BeReN2 (P63/mmc)

BeReN2 was built from BeMnN2 (P63/mmc; itself made from MgMoN2 by substitution) by replacing Mn by Re.

How was it computed?
PBEsol: plane-wave DFT (Quantum ESPRESSO), gave the structure
MACE-MPA-0: machine-learned potential, relaxed for itself

Computing times, on virtual CPUs of a shared Intel Xeon server
Method | k-points | One run
PBEsol (Quantum ESPRESSO) | 18×18×4 | 1.8 min on 2 CPUs
TPSS (VASP) | 18×18×4 | not given
MACE-MPA-0 | n/a | under 1 s on 1 CPU
One run is the wall time to compute the 8-atom cell from scratch, at fixed geometry with those k-points, plus any analysis of its bands, orbitals and charges, which differs between methods.

A machine-learned potential finds that this structure, once disturbed, distorts and gains at least 109 meV per atom. The density of states is a broadened average over interpolated bands, and can be 20% or more from the value at the Fermi level itself.

Where are the atoms?
Hexagonal, P63/mmc (No. 194), with a = 2.730 Å, c = 10.117 Å
Be 2a (0, 0, 0)
N 4f (1/3, 2/3, 0.1097)
Re 2d (2/3, 1/3, 1/4)

What is known of its stability?
At 0 K, MACE-MPA-0 finds it unstable against strain.

What does the calculation predict?
Formation energy (eV/atom): PBEsol gives −0.233, MACE-MPA-0 gives −0.133
Volume per atom (Å³): PBEsol gives 8.16, MACE-MPA-0 gives 8.34
Density of states at E_F (states/eV per atom): PBEsol gives 0.51

It has no band gap in PBEsol, and the states at the Fermi level are mainly Re d and N p.